Relaxed structures: K2AgSbCl6

In K2AgSbCl6, every Cl atom was replaced by F, Br or I. Each began in the structure of K2AgSbCl6, and the atoms and the lattice relaxed within its symmetry.

K2AgSbCl6 (Fm-3m), unstable to distortion according to a learned potential, relaxed in r2SCAN (VASP):
{"group": "Fm-3m", "cell": {"a": 10.574}, "sites": [["Ag", "4b", 0, 0, 0.5], ["Cl", "24e", 0, 0, 0.2489], ["K", "8c", 0.25, 0.25, 0.25], ["Sb", "4a", 0, 0, 0]]}

K2AgSbF6 (Fm-3m), unstable to distortion according to a learned potential, relaxed in r2SCAN (VASP):
{"group": "Fm-3m", "cell": {"a": 9.061}, "sites": [["Ag", "4b", 0, 0, 0.5], ["F", "24e", 0, 0, 0.2388], ["K", "8c", 0.25, 0.25, 0.25], ["Sb", "4a", 0, 0, 0]]}

K2AgSbF6 (Fm-3m), unstable to distortion according to a learned potential, relaxed in PBEsol (Quantum ESPRESSO):
{"group": "Fm-3m", "cell": {"a": 9.063}, "sites": [["Ag", "4b", 0, 0, 0.5], ["F", "24e", 0, 0, 0.2397], ["K", "8c", 0.25, 0.25, 0.25], ["Sb", "4a", 0, 0, 0]]}

K2AgSbBr6 (Fm-3m), unstable to distortion according to a learned potential, relaxed in r2SCAN (VASP):
{"group": "Fm-3m", "cell": {"a": 11.13}, "sites": [["Ag", "4b", 0, 0, 0.5], ["Br", "24e", 0, 0, 0.2502], ["K", "8c", 0.25, 0.25, 0.25], ["Sb", "4a", 0, 0, 0]]}

K2AgSbBr6 (Fm-3m), unstable to distortion according to a learned potential, relaxed in PBEsol (Quantum ESPRESSO):
{"group": "Fm-3m", "cell": {"a": 11.005}, "sites": [["Ag", "4b", 0, 0, 0.5], ["Br", "24e", 0, 0, 0.252], ["K", "8c", 0.25, 0.25, 0.25], ["Sb", "4a", 0, 0, 0]]}

K2AgSbI6 (Fm-3m), unstable to distortion according to a learned potential, relaxed in r2SCAN (VASP):
{"group": "Fm-3m", "cell": {"a": 11.945}, "sites": [["Ag", "4b", 0, 0, 0.5], ["I", "24e", 0, 0, 0.2516], ["K", "8c", 0.25, 0.25, 0.25], ["Sb", "4a", 0, 0, 0]]}

K2AgSbI6 (Fm-3m), unstable to distortion according to a learned potential, relaxed in PBEsol (Quantum ESPRESSO):
{"group": "Fm-3m", "cell": {"a": 11.766}, "sites": [["Ag", "4b", 0, 0, 0.5], ["I", "24e", 0, 0, 0.2534], ["K", "8c", 0.25, 0.25, 0.25], ["Sb", "4a", 0, 0, 0]]}

K2AgSbBr6 (Fm-3m), held on the lattice of K2AgSbCl6, relaxed in r2SCAN (VASP):
{"group": "Fm-3m", "cell": {"a": 10.575}, "sites": [["Ag", "4b", 0, 0, 0.5], ["Br", "24e", 0, 0, 0.253], ["K", "8c", 0.25, 0.25, 0.25], ["Sb", "4a", 0, 0, 0]]}

K2AgSbBr6 (Fm-3m), held on the lattice of K2AgSbCl6, relaxed in PBEsol (Quantum ESPRESSO):
{"group": "Fm-3m", "cell": {"a": 10.479}, "sites": [["Ag", "4b", 0, 0, 0.5], ["Br", "24e", 0, 0, 0.2541], ["K", "8c", 0.25, 0.25, 0.25], ["Sb", "4a", 0, 0, 0]]}
